Relaxed structures: SrCuO2

In SrCuO2, one Sr atom in 8 was replaced by Na, Sc or Y. All runs used one cell of 32 atoms, in which the atoms and the lattice relaxed.

SrCuO2 (P4/mmm), relaxed in HSE12s:
{"group": "P4/mmm", "cell": {"a": 3.904, "c": 3.42}, "sites": [["Cu", "1d", 0.5, 0.5, 0.5], ["O", "2e", 0, 0.5, 0.5], ["Sr", "1a", 0, 0, 0]]}

Na substituting for Sr in SrCuO2 (P4/mmm), 1 in 8, relaxed in r2SCAN:
{"group": "I4/mmm", "cell": {"a": 7.751, "c": 13.804}, "sites": [["Cu", "16m", 0.2481, 0.2481, 0.1225], ["Na", "2a", 0, 0, 0], ["O", "16n", 0, 0.2495, 0.3759], ["O", "16n", 0, 0.2521, 0.1265], ["Sr", "2b", 0, 0, 0.5], ["Sr", "4c", 0, 0.5, 0], ["Sr", "4d", 0, 0.5, 0.25], ["Sr", "4e", 0, 0, 0.2462]]}

Na substituting for Sr in SrCuO2 (P4/mmm), 1 in 8, relaxed in PBEsol:
{"group": "I4/mmm", "cell": {"a": 7.714, "c": 13.725}, "sites": [["Cu", "16m", 0.248, 0.248, 0.1221], ["Na", "2a", 0, 0, 0], ["O", "16n", 0, 0.2491, 0.3759], ["O", "16n", 0, 0.253, 0.1269], ["Sr", "2b", 0, 0, 0.5], ["Sr", "4c", 0, 0.5, 0], ["Sr", "4d", 0, 0.5, 0.25], ["Sr", "4e", 0, 0, 0.2465]]}

Na substituting for Sr in SrCuO2 (P4/mmm), 1 in 8, relaxed in r2SCAN+SOC:
{"group": "I4/mmm", "cell": {"a": 7.749, "c": 13.803}, "sites": [["Cu", "16m", 0.2481, 0.2481, 0.1228], ["Na", "2a", 0, 0, 0], ["O", "16n", 0, 0.2495, 0.3759], ["O", "16n", 0, 0.2521, 0.1265], ["Sr", "2b", 0, 0, 0.5], ["Sr", "4c", 0, 0.5, 0], ["Sr", "4d", 0, 0.5, 0.25], ["Sr", "4e", 0, 0, 0.2462]]}

Na substituting for Sr in SrCuO2 (P4/mmm), 1 in 8, relaxed in HSE06:
{"group": "I4/mmm", "cell": {"a": 7.769, "c": 13.795}, "sites": [["Cu", "16m", 0.2485, 0.2485, 0.1235], ["Na", "2a", 0, 0, 0], ["O", "16n", 0, 0.2498, 0.3762], ["O", "16n", 0, 0.2522, 0.1273], ["Sr", "2b", 0, 0, 0.5], ["Sr", "4c", 0, 0.5, 0], ["Sr", "4d", 0, 0.5, 0.25], ["Sr", "4e", 0, 0, 0.2456]]}

Na substituting for Sr in SrCuO2 (P4/mmm), 1 in 8, relaxed in HSE12s:
{"group": "I4/mmm", "cell": {"a": 7.741, "c": 13.718}, "sites": [["Cu", "16m", 0.2484, 0.2484, 0.1237], ["Na", "2a", 0, 0, 0], ["O", "16n", 0, 0.2497, 0.3762], ["O", "16n", 0, 0.2521, 0.1271], ["Sr", "2b", 0, 0, 0.5], ["Sr", "4c", 0, 0.5, 0], ["Sr", "4d", 0, 0.5, 0.25], ["Sr", "4e", 0, 0, 0.2457]]}

Sc substituting for Sr in SrCuO2 (P4/mmm), 1 in 8, relaxed in r2SCAN:
{"group": "I4/mmm", "cell": {"a": 7.808, "c": 13.424}, "sites": [["Cu", "16m", 0.2485, 0.2485, 0.1189], ["O", "16n", 0, 0.2333, 0.1099], ["O", "16n", 0, 0.2536, 0.3722], ["Sc", "2a", 0, 0, 0], ["Sr", "2b", 0, 0, 0.5], ["Sr", "4c", 0, 0.5, 0], ["Sr", "4d", 0, 0.5, 0.25], ["Sr", "4e", 0, 0, 0.248]]}

Sc substituting for Sr in SrCuO2 (P4/mmm), 1 in 8, relaxed in PBEsol:
{"group": "I4/mmm", "cell": {"a": 7.765, "c": 13.34}, "sites": [["Cu", "16m", 0.2488, 0.2488, 0.1186], ["O", "16n", 0, 0.2326, 0.11], ["O", "16n", 0, 0.2537, 0.3722], ["Sc", "2a", 0, 0, 0], ["Sr", "2b", 0, 0, 0.5], ["Sr", "4c", 0, 0.5, 0], ["Sr", "4d", 0, 0.5, 0.25], ["Sr", "4e", 0, 0, 0.2479]]}

Sc substituting for Sr in SrCuO2 (P4/mmm), 1 in 8, relaxed in r2SCAN+SOC:
{"group": "I4/mmm", "cell": {"a": 7.807, "c": 13.424}, "sites": [["Cu", "16m", 0.2485, 0.2485, 0.119], ["O", "16n", 0, 0.2334, 0.11], ["O", "16n", 0, 0.2537, 0.3722], ["Sc", "2a", 0, 0, 0], ["Sr", "2b", 0, 0, 0.5], ["Sr", "4c", 0, 0.5, 0], ["Sr", "4d", 0, 0.5, 0.25], ["Sr", "4e", 0, 0, 0.248]]}

Sc substituting for Sr in SrCuO2 (P4/mmm), 1 in 8, relaxed in HSE06:
{"group": "I4/mmm", "cell": {"a": 7.826, "c": 13.406}, "sites": [["Cu", "16m", 0.2482, 0.2482, 0.1191], ["O", "16n", 0, 0.2329, 0.1095], ["O", "16n", 0, 0.2536, 0.3719], ["Sc", "2a", 0, 0, 0], ["Sr", "2b", 0, 0, 0.5], ["Sr", "4c", 0, 0.5, 0], ["Sr", "4d", 0, 0.5, 0.25], ["Sr", "4e", 0, 0, 0.2482]]}

Sc substituting for Sr in SrCuO2 (P4/mmm), 1 in 8, relaxed in HSE12s:
{"group": "I4/mmm", "cell": {"a": 7.804, "c": 13.323}, "sites": [["Cu", "16m", 0.2481, 0.2481, 0.1192], ["O", "16n", 0, 0.2331, 0.1096], ["O", "16n", 0, 0.2535, 0.3718], ["Sc", "2a", 0, 0, 0], ["Sr", "2b", 0, 0, 0.5], ["Sr", "4c", 0, 0.5, 0], ["Sr", "4d", 0, 0.5, 0.25], ["Sr", "4e", 0, 0, 0.2484]]}

Y substituting for Sr in SrCuO2 (P4/mmm), 1 in 8, relaxed in r2SCAN:
{"group": "I4/mmm", "cell": {"a": 7.833, "c": 13.538}, "sites": [["Cu", "16m", 0.2497, 0.2497, 0.1214], ["O", "16n", 0, 0.2392, 0.115], ["O", "16n", 0, 0.2523, 0.3729], ["Sr", "2b", 0, 0, 0.5], ["Sr", "4c", 0, 0.5, 0], ["Sr", "4d", 0, 0.5, 0.25], ["Sr", "4e", 0, 0, 0.2503], ["Y", "2a", 0, 0, 0]]}

Y substituting for Sr in SrCuO2 (P4/mmm), 1 in 8, relaxed in PBEsol:
{"group": "I4/mmm", "cell": {"a": 7.789, "c": 13.45}, "sites": [["Cu", "16m", 0.2498, 0.2498, 0.1212], ["O", "16n", 0, 0.2387, 0.1151], ["O", "16n", 0, 0.2525, 0.3729], ["Sr", "2b", 0, 0, 0.5], ["Sr", "4c", 0, 0.5, 0], ["Sr", "4d", 0, 0.5, 0.25], ["Sr", "4e", 0, 0, 0.2503], ["Y", "2a", 0, 0, 0]]}

Y substituting for Sr in SrCuO2 (P4/mmm), 1 in 8, relaxed in r2SCAN+SOC:
{"group": "I4/mmm", "cell": {"a": 7.832, "c": 13.538}, "sites": [["Cu", "16m", 0.2497, 0.2497, 0.1215], ["O", "16n", 0, 0.2393, 0.115], ["O", "16n", 0, 0.2524, 0.3729], ["Sr", "2b", 0, 0, 0.5], ["Sr", "4c", 0, 0.5, 0], ["Sr", "4d", 0, 0.5, 0.25], ["Sr", "4e", 0, 0, 0.2503], ["Y", "2a", 0, 0, 0]]}

Y substituting for Sr in SrCuO2 (P4/mmm), 1 in 8, relaxed in HSE06:
{"group": "I4/mmm", "cell": {"a": 7.852, "c": 13.516}, "sites": [["Cu", "16m", 0.2494, 0.2494, 0.1215], ["O", "16n", 0, 0.2389, 0.1146], ["O", "16n", 0, 0.2523, 0.3726], ["Sr", "2b", 0, 0, 0.5], ["Sr", "4c", 0, 0.5, 0], ["Sr", "4d", 0, 0.5, 0.25], ["Sr", "4e", 0, 0, 0.2505], ["Y", "2a", 0, 0, 0]]}

Y substituting for Sr in SrCuO2 (P4/mmm), 1 in 8, relaxed in HSE12s:
{"group": "I4/mmm", "cell": {"a": 7.831, "c": 13.433}, "sites": [["Cu", "16m", 0.2494, 0.2494, 0.1215], ["O", "16n", 0, 0.2391, 0.1146], ["O", "16n", 0, 0.2522, 0.3726], ["Sr", "2b", 0, 0, 0.5], ["Sr", "4c", 0, 0.5, 0], ["Sr", "4d", 0, 0.5, 0.25], ["Sr", "4e", 0, 0, 0.2507], ["Y", "2a", 0, 0, 0]]}
